Relaxed structures: RhSn4

One point defect at a time was put into RhSn4: Rh vacancy; Sn vacancy; Rh-on-Sn antisite. The perfect cell has 30 atoms. Its lattice was held, and the atoms relaxed.

RhSn4 (C2/m), relaxed in r2SCAN:
{"group": "C2/m", "cell": {"a": 8.943, "b": 8.943, "c": 5.822, "beta": 90.0}, "sites": [["Rh", "4g", 0, 0.2501, 0], ["Sn", "4i", 0.0656, 0, 0.2582], ["Sn", "4i", 0.0659, 0.5, 0.742], ["Sn", "8j", 0.2498, 0.3156, 0.2583]]}

RhSn4 (C2/m), relaxed in PBEsol:
{"group": "C2/m", "cell": {"a": 8.915, "b": 8.915, "c": 5.716, "beta": 90.0}, "sites": [["Rh", "4g", 0, 0.25, 0], ["Sn", "4i", 0.0714, 0, 0.2566], ["Sn", "4i", 0.0715, 0.5, 0.7437], ["Sn", "8j", 0.2498, 0.3213, 0.2568]]}

A neutral Rh vacancy in RhSn4 (C2/m), 30-atom cell, relaxed in r2SCAN:
{"group": "C2", "cell": {"a": 14.682, "b": 8.943, "c": 10.671, "beta": 94.46}, "sites": [["Rh", "2a", 0, 0.4994, 0], ["Rh", "4c", 0.1632, 0.0003, 0.6692], ["Rh", "4c", 0.1634, 0.4998, 0.6617], ["Sn", "4c", 0.0055, 0.5575, 0.2531], ["Sn", "4c", 0.0066, 0.9435, 0.2477], ["Sn", "4c", 0.0576, 0.2495, 0.6228], ["Sn", "4c", 0.0667, 0.2428, 0.1229], ["Sn", "4c", 0.1002, 0.7522, 0.5362], ["Sn", "4c", 0.1067, 0.7549, 0.0472], ["Sn", "4c", 0.1656, 0.0628, 0.4159], ["Sn", "4c", 0.166, 0.4319, 0.4109], ["Sn", "4c", 0.1684, 0.0634, 0.9236], ["Sn", "4c", 0.169, 0.4431, 0.9175], ["Sn", "4c", 0.2288, 0.7491, 0.2892], ["Sn", "4c", 0.2301, 0.7496, 0.7924]]}

A neutral Rh vacancy in RhSn4 (C2/m), 30-atom cell, relaxed in PBEsol:
{"group": "C2", "cell": {"a": 14.497, "b": 8.915, "c": 10.59, "beta": 95.28}, "sites": [["Rh", "2a", 0, 0.4999, 0], ["Rh", "4c", 0.164, 0, 0.6684], ["Rh", "4c", 0.1641, 0.4999, 0.6628], ["Sn", "4c", 0.0041, 0.5675, 0.2523], ["Sn", "4c", 0.0045, 0.9323, 0.2467], ["Sn", "4c", 0.0561, 0.2496, 0.6282], ["Sn", "4c", 0.062, 0.2444, 0.1292], ["Sn", "4c", 0.1034, 0.7519, 0.5324], ["Sn", "4c", 0.109, 0.7541, 0.0396], ["Sn", "4c", 0.1655, 0.0692, 0.416], ["Sn", "4c", 0.1657, 0.4267, 0.4118], ["Sn", "4c", 0.167, 0.0717, 0.9222], ["Sn", "4c", 0.1686, 0.4339, 0.9179], ["Sn", "4c", 0.2266, 0.7491, 0.2946], ["Sn", "4c", 0.2277, 0.7498, 0.7973]]}

A neutral Sn vacancy in RhSn4 (C2/m), 30-atom cell, relaxed in r2SCAN:
29
Lattice="6.3235 0 5.8221 0 6.3235 5.8221 -6.3235 -6.3235 5.8221" pbc="T T T"
Sn 2.148 1.103 4.301
Sn -1.073 2.12 4.367
Sn -1.989 -1.168 4.644
Rh -3.294 -3.276 5.684
Rh 0.125 0.105 5.723
Sn -1.784 -4.828 7.27
Sn 1.678 -1.393 7.33
Sn -4.304 -1.309 7.272
Sn -1.843 1.112 7.312
Sn 1.723 4.957 7.334
Sn -4.985 -4.521 7.353
Sn 4.519 1.425 7.374
Sn 1.377 1.812 7.364
Sn -1.556 4.621 7.451
Sn -1.142 -4.229 10.12
Sn 1.02 -2.051 10.126
Sn -5.227 -2.027 10.098
Sn -1.988 -1.136 10.077
Sn -4.315 1.029 10.113
Sn -1.122 2.081 10.104
Sn 2.143 1.047 10.155
Sn 1.068 4.255 10.177
Sn 4.256 5.201 10.182
Rh -0.044 -6.304 11.609
Rh -3.191 -3.134 11.607
Rh 0.045 0.055 11.599
Rh 3.158 3.128 11.618
Sn -1.44 -1.618 13.143
Sn 1.366 1.806 13.169

A neutral Sn vacancy in RhSn4 (C2/m), 30-atom cell, relaxed in PBEsol:
29
Lattice="6.3042 0 5.716 0 6.3042 5.716 -6.3042 -6.3042 5.716" pbc="T T T"
Sn 2.094 1.16 4.202
Sn -1.141 2.052 4.239
Sn -1.944 -1.206 4.492
Rh -3.289 -3.25 5.596
Rh 0.111 0.112 5.63
Rh 6.278 0.012 5.732
Rh 3.145 3.165 5.744
Sn -4.175 -1.188 7.144
Sn -5.228 -4.259 7.181
Sn 1.913 -1.171 7.174
Sn -1.951 1.004 7.167
Sn 4.236 1.113 7.207
Sn 1.117 2.072 7.197
Sn 2.027 5.207 7.189
Sn -1.228 4.32 7.262
Sn -1.133 -4.243 9.941
Sn 1.054 -2.011 9.901
Sn -1.975 -1.15 9.93
Sn -4.305 1.033 9.946
Sn 2.056 1.097 9.945
Sn -5.178 -2.014 9.959
Sn -1.143 2.04 9.964
Sn 1.118 4.29 9.988
Sn 4.268 5.167 9.988
Rh 0.034 0.048 11.447
Rh 3.143 3.115 11.449
Sn -1.143 -1.932 12.901
Sn -2.001 1.251 12.863
Sn 1.222 1.942 12.94

A neutral Rh-on-Sn antisite in RhSn4 (C2/m), 30-atom cell, relaxed in r2SCAN:
30
Lattice="6.3235 0 5.8221 0 6.3235 5.8221 -6.3235 -6.3235 5.8221" pbc="T T T"
Sn -1.67 -1.598 1.608
Sn 2.215 1.097 4.264
Sn -1.05 2.17 4.371
Sn -2.045 -1.125 4.573
Rh -3.263 -3.329 5.642
Rh 0.16 0.112 5.606
Sn -4.835 -4.673 7.32
Sn -1.421 -4.225 7.332
Sn -4.357 -1.459 7.341
Rh -1.683 -1.47 7.254
Sn -1.695 1.191 7.31
Sn 1.543 1.648 7.316
Sn 1.069 -1.69 7.377
Sn 4.664 1.577 7.406
Sn 1.61 4.766 7.351
Sn -1.949 -1.178 9.907
Sn -5.221 -2.063 10.129
Sn -1.078 2.014 10.095
Sn -1.076 -4.296 10.208
Sn 1.048 -2.083 10.24
Sn -4.222 0.916 10.167
Sn 2.119 1.033 10.163
Sn 1.097 4.198 10.16
Sn 4.253 5.18 10.175
Rh -3.131 -3.123 11.562
Rh 0.036 0.021 11.648
Rh 3.166 3.125 11.679
Rh 6.282 6.281 11.654
Sn -1.586 -1.488 13.106
Sn 1.532 1.632 13.208

A neutral Rh-on-Sn antisite in RhSn4 (C2/m), 30-atom cell, relaxed in PBEsol:
30
Lattice="6.3042 0 5.716 0 6.3042 5.716 -6.3042 -6.3042 5.716" pbc="T T T"
Rh -0.026 -0.034 0.045
Sn 2.186 1.124 4.167
Sn -1.082 2.153 4.236
Sn -2.021 -1.143 4.441
Rh 0.13 0.119 5.478
Rh -3.252 -3.286 5.551
Rh -1.558 -1.581 7.117
Sn -1.812 1.078 7.147
Sn -5.076 -4.395 7.188
Sn -1.566 -4.393 7.229
Sn 1.248 -1.53 7.214
Sn -4.23 -1.328 7.211
Sn 1.263 1.907 7.161
Sn 1.878 5.02 7.223
Sn 4.39 1.303 7.262
Sn -1.37 4.414 7.275
Sn -1.931 -1.194 9.758
Sn 2.089 1.032 9.934
Sn -1.093 1.989 9.919
Sn 1.084 4.185 9.943
Sn -5.207 -2.051 9.969
Sn 1.049 -2.072 10.036
Sn -4.199 0.923 10.008
Sn 4.225 5.185 10.012
Sn -1.052 -4.259 10.067
Rh -3.133 -3.119 11.395
Rh 0.052 0.023 11.454
Rh 3.136 3.1 11.456
Sn -1.288 -1.771 12.907
Sn 1.408 1.754 12.986
